Relaxed structures: MoNi2Cu

Films of MoNi2Cu with (110) faces were cut to different thicknesses. Each has the bulk's composition, and bare surfaces. The in-plane lattice was held at the bulk's, and all atoms relaxed.

The (110) surface of MoNi2Cu (P4/mmm), 3.7 Å film, relaxed in r2SCAN:
8
Lattice="7.0173 0 0 0 3.6866 0 0 0 14.8369" pbc="T T F"
Cu 3.509 1.843 6.525
Ni 1.825 0 6.601
Ni 5.192 0 6.601
Mo 0 1.843 6.574
Ni 1.825 1.843 8.236
Ni 5.192 1.843 8.236
Mo 0 0 8.263
Cu 3.509 0 8.312

The (110) surface of MoNi2Cu (P4/mmm), 3.7 Å film, relaxed in PBEsol:
8
Lattice="6.9909 0 0 0 3.6736 0 0 0 14.8369" pbc="T T F"
Cu 3.495 1.837 6.526
Ni 1.813 0 6.602
Ni 5.178 0 6.602
Mo 0 1.837 6.574
Ni 1.813 1.837 8.235
Ni 5.178 1.837 8.235
Mo 0 0 8.263
Cu 3.495 0 8.311

The (110) surface of MoNi2Cu (P4/mmm), 5.5 Å film, relaxed in r2SCAN:
12
Lattice="7.0173 0 0 0 3.6866 0 0 0 16.6737" pbc="T T F"
Mo 0 1.843 6.535
Ni 1.799 0 6.573
Ni 5.218 0 6.573
Cu 3.509 1.843 6.554
Mo 0 0 8.337
Cu 3.509 0 8.337
Ni 1.794 1.843 8.337
Ni 5.223 1.843 8.337
Ni 1.799 0 10.101
Ni 5.218 0 10.101
Mo 0 1.843 10.138
Cu 3.509 1.843 10.119

The (110) surface of MoNi2Cu (P4/mmm), 5.5 Å film, relaxed in PBEsol:
12
Lattice="6.9909 0 0 0 3.6736 0 0 0 16.6737" pbc="T T F"
Mo 0 1.837 6.542
Ni 1.791 0 6.577
Ni 5.2 0 6.577
Cu 3.495 1.837 6.556
Mo 0 0 8.337
Cu 3.495 0 8.337
Ni 1.785 1.837 8.337
Ni 5.206 1.837 8.337
Ni 1.791 0 10.097
Ni 5.2 0 10.097
Mo 0 1.837 10.132
Cu 3.495 1.837 10.118

The (110) surface of MoNi2Cu (P4/mmm), 7.3 Å film, relaxed in r2SCAN:
16
Lattice="7.0173 0 0 0 3.6866 0 0 0 18.5106" pbc="T T F"
Mo 0 1.843 6.527
Ni 1.842 0 6.586
Ni 5.175 0 6.586
Cu 3.509 1.843 6.556
Mo 0 0 8.261
Cu 3.509 0 8.349
Ni 1.814 1.843 8.338
Ni 5.203 1.843 8.338
Ni 1.814 0 10.173
Ni 5.203 0 10.173
Mo 0 1.843 10.249
Cu 3.509 1.843 10.162
Ni 1.842 1.843 11.924
Ni 5.175 1.843 11.924
Mo 0 0 11.983
Cu 3.509 0 11.955

The (110) surface of MoNi2Cu (P4/mmm), 7.3 Å film, relaxed in PBEsol:
16
Lattice="6.9909 0 0 0 3.6736 0 0 0 18.5106" pbc="T T F"
Mo 0 1.837 6.539
Ni 1.829 0 6.593
Ni 5.162 0 6.593
Cu 3.495 1.837 6.562
Mo 0 0 8.273
Ni 1.802 1.837 8.339
Ni 5.189 1.837 8.339
Cu 3.495 0 8.351
Ni 1.802 0 10.171
Ni 5.189 0 10.171
Mo 0 1.837 10.237
Cu 3.495 1.837 10.159
Cu 3.495 0 11.948
Ni 1.829 1.837 11.918
Ni 5.162 1.837 11.918
Mo 0 0 11.972
